Relaxed structures: CaCuOS

In CaCuOS, every Ca atom was replaced by Sr or Pb. Each began in the structure of CaCuOS, and the atoms and the lattice relaxed within its symmetry.

SrCuOS (Pmmm), held on the lattice of CaCuOS, relaxed in PBE (VASP):
{"group": "Pmmm", "cell": {"a": 3.689, "b": 4.069, "c": 4.47}, "sites": [["Cu", "1a", 0, 0, 0], ["O", "1e", 0, 0.5, 0], ["S", "1c", 0, 0, 0.5], ["Sr", "1h", 0.5, 0.5, 0.5]]}
